Crystal record: RbCr2Mn2O8 (C2/m)

The starting structure is that of RbMn4O8 (C2/m), with the Mn on one of its sites replaced by Cr.

VASP relaxed the atoms and the lattice in PBE+U, with PBE PAW potentials (O, Cr_pv, Mn_pv, Rb_sv), a 520 eV cutoff, Gaussian smearing of 0.05 eV, U = 3.7 eV on Cr d, U = 3.9 eV on Mn d and 8×8×8 k-points along the computed cell's own vectors. r2SCAN was run once at that geometry, with no U, from the same starting spins. Its potential for Cr has the 3p shell in the core. The spins are collinear and spin–orbit coupling is left out, so no moment has an orbital part. An atom's moment is the part within a sphere round it, so the atoms' moments needn't add up to the cell's. In a test, such moments on V to Ni lay typically 0.2 to 0.4 μB from measured ordered moments. In a test, a search of spin orders like the one below ended with antiparallel spins for three in four known antiferromagnets, and with parallel ones for seven in eight ferromagnets.

Computing times, on virtual CPUs of a shared Intel Xeon server
Method | k-points | Work | Runs | Total CPU time
PBE+U (VASP) | 8×8×8 | 1 cell of 13 atoms, relaxed | 10 | 10 h
r2SCAN (VASP) | 8×8×8 | 1 cell of 13 atoms, fixed geometry | 1 | 1.8 h
A total includes any relaxation, mostly from another method's geometry, and further runs for band edges, spin states, other properties or references, whose cells and meshes can differ.

In a metal, r2SCAN tends to overstate moments. The PBE+U formation energy is against the pure elements, each relaxed by the same method but with no U on Cr or Mn. It includes the fitted corrections of Wang et al. (2021) that the Materials Project uses: −0.687 eV for each O, −1.999 eV for each Cr and −1.668 eV for each Mn. In a test on known compounds, such values lay typically 0.05 eV per atom from measured enthalpies, and over 0.18 in one case of ten. It doesn't show whether the crystal is stable against other compounds.

Property | Method and value
Net spin moment of the 13-atom cell | PBE+U gives 11.00 μB, r2SCAN gives 11.00 μB
Formation energy | PBE+U gives −2.041 eV/atom
Volume | PBE+U gives 11.49 Å³ per atom

In PBE+U the state given has parallel spins, and no gap or one of under 0.1 eV. Its spins started with sizes of 4 μB on Cr and 5 μB on Mn. The crystal was first relaxed from a start with parallel spins, and two other patterns of signs were then tried at that geometry. The first state is the one given. The nearest other had antiparallel spins that cancel, and lay 72 meV per atom of Cr or Mn above it. An order that wasn't tried may lie lower. The relaxation kept the symmetry of the atoms and their starting spins. Any distortions of under 0.02 Å were then averaged out.

The crystal is monoclinic, C2/m (No. 12), with a = 14.002 Å, b = 2.994 Å, c = 9.790 Å, β = 133.3°. These and the sites are of the conventional cell, and the computed one has 13 atoms.

Element | Site | Position | Spin moment in PBE+U (μB) | Spin moment in r2SCAN (μB)
O | 4i | 0.4552, 0, 0.2689 | −0.13 | −0.04
O | 4i | 0.1601, 0, 0.3606 | −0.12 | −0.06
O | 4i | 0.1464, 0, 0.6107 | −0.18 | −0.08
O | 4i | 0.2105, 0, 0.0609 | −0.14 | −0.05
Cr | 4i | 0.3509, 0, 0.5158 | 2.72 | 2.57
Mn | 4i | 0.1623, 0, 0.8182 | 3.29 | 3.06
Rb | 2b | 0, 1/2, 0 | 0.00 | 0.00